Relaxed structures: Sr2HfTiO6

Hydrostatic pressure was applied to Sr2HfTiO6. The atoms and the lattice relaxed at each pressure.

Sr2HfTiO6 (P4/mmm), at 9 GPa, relaxed in PBE (VASP):
{"group": "P4/mmm", "cell": {"a": 3.993, "c": 7.92}, "sites": [["Hf", "1d", 0.5, 0.5, 0.5], ["O", "2e", 0, 0.5, 0.5], ["O", "2f", 0, 0.5, 0], ["O", "2h", 0.5, 0.5, 0.2405], ["Sr", "2g", 0, 0, 0.2388], ["Ti", "1c", 0.5, 0.5, 0]]}
